Relaxed structures: Ni4Cu3

Biaxial strain was applied to Ni4Cu3 in the (001) plane. Positive strain is tensile. The atoms and the rest of the lattice relaxed, so that the only stress is the imposed one.

Ni4Cu3 (I4/mmm), spin-polarized, relaxed in r2SCAN:
{"group": "I4/mmm", "cell": {"a": 2.482, "c": 24.737}, "sites": [["Cu", "2a", 0, 0, 0], ["Cu", "4e", 0, 0, 0.287], ["Ni", "4e", 0, 0, 0.1403], ["Ni", "4e", 0, 0, 0.4272]]}

Ni4Cu3 (I4/mmm), spin-polarized, relaxed in PBEsol:
{"group": "I4/mmm", "cell": {"a": 2.473, "c": 24.586}, "sites": [["Cu", "2a", 0, 0, 0], ["Cu", "4e", 0, 0, 0.287], ["Ni", "4e", 0, 0, 0.1406], ["Ni", "4e", 0, 0, 0.4275]]}

Ni4Cu3 (I4/mmm), -1.5% biaxial strain in the (001) plane, spin-polarized, relaxed in r2SCAN:
{"group": "I4/mmm", "cell": {"a": 2.445, "c": 25.213}, "sites": [["Cu", "2a", 0, 0, 0], ["Cu", "4e", 0, 0, 0.2871], ["Ni", "4e", 0, 0, 0.1403], ["Ni", "4e", 0, 0, 0.4272]]}

Ni4Cu3 (I4/mmm), -1.5% biaxial strain in the (001) plane, spin-polarized, relaxed in PBEsol:
{"group": "I4/mmm", "cell": {"a": 2.436, "c": 25.064}, "sites": [["Cu", "2a", 0, 0, 0], ["Cu", "4e", 0, 0, 0.287], ["Ni", "4e", 0, 0, 0.1406], ["Ni", "4e", 0, 0, 0.4275]]}

Ni4Cu3 (I4/mmm), -0.75% biaxial strain in the (001) plane, spin-polarized, relaxed in r2SCAN:
{"group": "I4/mmm", "cell": {"a": 2.463, "c": 24.979}, "sites": [["Cu", "2a", 0, 0, 0], ["Cu", "4e", 0, 0, 0.2871], ["Ni", "4e", 0, 0, 0.1403], ["Ni", "4e", 0, 0, 0.4272]]}

Ni4Cu3 (I4/mmm), -0.75% biaxial strain in the (001) plane, spin-polarized, relaxed in PBEsol:
{"group": "I4/mmm", "cell": {"a": 2.455, "c": 24.827}, "sites": [["Cu", "2a", 0, 0, 0], ["Cu", "4e", 0, 0, 0.287], ["Ni", "4e", 0, 0, 0.1406], ["Ni", "4e", 0, 0, 0.4275]]}

Ni4Cu3 (I4/mmm), +0.75% biaxial strain in the (001) plane, spin-polarized, relaxed in r2SCAN:
{"group": "I4/mmm", "cell": {"a": 2.501, "c": 24.49}, "sites": [["Cu", "2a", 0, 0, 0], ["Cu", "4e", 0, 0, 0.287], ["Ni", "4e", 0, 0, 0.1403], ["Ni", "4e", 0, 0, 0.4272]]}

Ni4Cu3 (I4/mmm), +0.75% biaxial strain in the (001) plane, spin-polarized, relaxed in PBEsol:
{"group": "I4/mmm", "cell": {"a": 2.492, "c": 24.342}, "sites": [["Cu", "2a", 0, 0, 0], ["Cu", "4e", 0, 0, 0.287], ["Ni", "4e", 0, 0, 0.1406], ["Ni", "4e", 0, 0, 0.4276]]}

Ni4Cu3 (I4/mmm), +1.5% biaxial strain in the (001) plane, spin-polarized, relaxed in r2SCAN:
{"group": "I4/mmm", "cell": {"a": 2.519, "c": 24.241}, "sites": [["Cu", "2a", 0, 0, 0], ["Cu", "4e", 0, 0, 0.287], ["Ni", "4e", 0, 0, 0.1403], ["Ni", "4e", 0, 0, 0.4272]]}

Ni4Cu3 (I4/mmm), +1.5% biaxial strain in the (001) plane, spin-polarized, relaxed in PBEsol:
{"group": "I4/mmm", "cell": {"a": 2.511, "c": 24.091}, "sites": [["Cu", "2a", 0, 0, 0], ["Cu", "4e", 0, 0, 0.287], ["Ni", "4e", 0, 0, 0.1406], ["Ni", "4e", 0, 0, 0.4276]]}

Ni4Cu3 (I4/mmm), +1.5% biaxial strain in the (001) plane, other dimensions held, spin-polarized, relaxed in r2SCAN:
{"group": "I4/mmm", "cell": {"a": 2.519, "c": 24.739}, "sites": [["Cu", "2a", 0, 0, 0], ["Cu", "4e", 0, 0, 0.2871], ["Ni", "4e", 0, 0, 0.1401], ["Ni", "4e", 0, 0, 0.4271]]}

Ni4Cu3 (I4/mmm), +1.5% biaxial strain in the (001) plane, other dimensions held, spin-polarized, relaxed in PBEsol:
{"group": "I4/mmm", "cell": {"a": 2.511, "c": 24.586}, "sites": [["Cu", "2a", 0, 0, 0], ["Cu", "4e", 0, 0, 0.2872], ["Ni", "4e", 0, 0, 0.1404], ["Ni", "4e", 0, 0, 0.4275]]}
